Relaxed structures: Si3N4

In Si3N4, every Si atom was replaced by Ge, Zr, Sn or Hf. Each began in the structure of Si3N4, and the atoms and the lattice relaxed within its symmetry.

Si3N4 (I-43d), relaxed in r2SCAN+rVV10 (VASP):
{"group": "I-43d", "cell": {"a": 6.436}, "sites": [["N", "16c", 0.031, 0.469, 0.531], ["Si", "12a", 0, 0.25, 0.375]]}

Ge3N4 (I-43d), relaxed in PBE (SIESTA):
{"group": "I-43d", "cell": {"a": 6.918}, "sites": [["Ge", "12a", 0, 0.25, 0.375], ["N", "16c", 0.0212, 0.4788, 0.5212]]}

Zr3N4 (I-43d), relaxed in PBEsol (VASP):
{"group": "I-43d", "cell": {"a": 7.587}, "sites": [["N", "16c", 0.0223, 0.4777, 0.5223], ["Zr", "12a", 0, 0.25, 0.375]]}

Sn3N4 (I-43d), relaxed in PBEsol (VASP):
{"group": "I-43d", "cell": {"a": 7.425}, "sites": [["N", "16c", 0.0054, 0.4946, 0.5054], ["Sn", "12a", 0, 0.25, 0.375]]}

Hf3N4 (I-43d), relaxed in PBEsol (VASP):
{"group": "I-43d", "cell": {"a": 7.507}, "sites": [["Hf", "12a", 0, 0.25, 0.375], ["N", "16c", 0.023, 0.477, 0.523]]}

Hf3N4 (I-43d), relaxed in r2SCAN+rVV10 (VASP):
{"group": "I-43d", "cell": {"a": 7.517}, "sites": [["Hf", "12a", 0, 0.25, 0.375], ["N", "16c", 0.0228, 0.4772, 0.5228]]}

Hf3N4 (I-43d), relaxed in PBE (SIESTA):
{"group": "I-43d", "cell": {"a": 7.596}, "sites": [["Hf", "12a", 0, 0.25, 0.375], ["N", "16c", 0.0244, 0.4756, 0.5244]]}
